Relaxed structures: ScInGa2O6

In ScInGa2O6, every Sc atom was replaced by Al or Y. Each began in the structure of ScInGa2O6, and the atoms and the lattice relaxed within its symmetry.

YInGa2O6 (R3), relaxed in PBEsol (VASP):
{"group": "R3", "cell": {"a": 5.33, "c": 13.686}, "sites": [["Ga", "3a", 0, 0, 0.1461], ["Ga", "3a", 0, 0, 0.6457], ["In", "3a", 0, 0, 0.8645], ["O", "9b", 0.0151, 0.3903, 0.9115], ["O", "9b", 0.0163, 0.609, 0.4121], ["Y", "3a", 0, 0, 0.3728]]}

AlInGa2O6 (R3), held on the lattice of ScInGa2O6, relaxed in PBEsol (VASP):
{"group": "R3", "cell": {"a": 5.22, "c": 13.784}, "sites": [["Al", "3a", 0, 0, 0.3487], ["Ga", "3a", 0, 0, 0.1382], ["Ga", "3a", 0, 0, 0.6466], ["In", "3a", 0, 0, 0.8616], ["O", "9b", 0.0174, 0.6723, 0.4134], ["O", "9b", 0.0252, 0.2983, 0.2549]]}
